Triclinic HfSe2BrCl from first principles

HfSe2BrCl was derived from ZrSe2Cl2 (P-1) by replacing Zr by Hf, then replacing 50% of the Cl by Br in an ordered pattern.

How was it computed?
We optimised the atoms and lattice with plane-wave r2SCAN+D3(BJ) in our DFT code. For comparison we relaxed it with the hybrid HSE06+D3(BJ) (our DFT code) and rVV10 (our DFT code).

Computing times, on virtual CPUs of a shared Intel Xeon server
Method | k-points | One run
r2SCAN+D3(BJ) (our DFT code) | 5×5×4 | 5.6 min on 1 CPU
r2SCAN+D3(BJ) (VASP) | 5×5×4 | not given
rVV10 (our DFT code) | 5×5×4 | 3.6 min on 1 CPU
r2SCAN (VASP) | 5×5×4 | not given
HLE17 (VASP) | 5×5×4 | not given
RS-DDH (our DFT code) | 3×3×3 | 2.2 min on 2 CPUs
HSE06+D3(BJ) (our DFT code) | 3×3×2 | 3.7 min on 1 CPU
One run is the wall time to compute the 10-atom cell from scratch, at fixed geometry with those k-points, plus any analysis of its bands, orbitals and charges, which differs between methods. One run of RS-DDH (our DFT code) leaves out the run for its permittivity. Semilocal runs correct the energies, forces and stresses of HSE06+D3(BJ) (our DFT code) for a coarse k-mesh, and a single run's time leaves them out.

The formation energy's elemental references include the Br2 molecule. HSE06+D3(BJ) (our DFT code): In tests on layered crystals, this functional made a layer's own lattice about 1% too small, and put the layers about 3% too close. The HSE06+D3(BJ) k-mesh is coarse, which can put its gap about 0.05 eV off.

Where are the atoms?
The crystal is triclinic (P1). Its primitive cell in extended XYZ format, in Å:
10
Lattice="6.5776 0.0037 -0.0039 3.2883 6.1262 -0.0542 2.6771 1.6127 6.5815" pbc="T T T"
Cl 6.398 7.302 5.113
Cl 6.144 5.711 1.367
Br 6.103 0.468 1.613
Br 6.408 2.041 4.957
Se 4.301 4.644 4.423
Se 8.265 3.081 2.106
Se 3.583 3.067 0.754
Se 8.969 4.672 5.756
Hf 1.637 1.315 -0.007
Hf 10.907 6.413 6.535

What is known of its stability?
At 0 K, r2SCAN+D3(BJ) finds no imaginary vibration at the zone centre. Its r2SCAN+D3(BJ) energy of mixing from HfSe2Cl2 and HfSe2Br2 in the P-1 structure is +4 meV/atom.

What does the calculation predict?
Property | r2SCAN+D3(BJ) | HSE06+D3(BJ) | rVV10
Band gap (eV) | 1.75 | 2.27 | 1.33
Formation energy (eV/atom) | −1.434 | −1.402 | −1.277
Volume per atom (Å³) | 26.57 | 25.25 | 26.91
Bulk modulus (GPa) | n/a | n/a | 26
Harmonic-mean electron mass (m_e) | n/a | n/a | 1.084
Harmonic-mean hole mass (m_e) | 1.84 | 1.55 | 1.52

In r2SCAN+D3(BJ) the gap is nearly direct; the valence edge is mainly Se p; the conduction edge is mainly Hf d and Se p.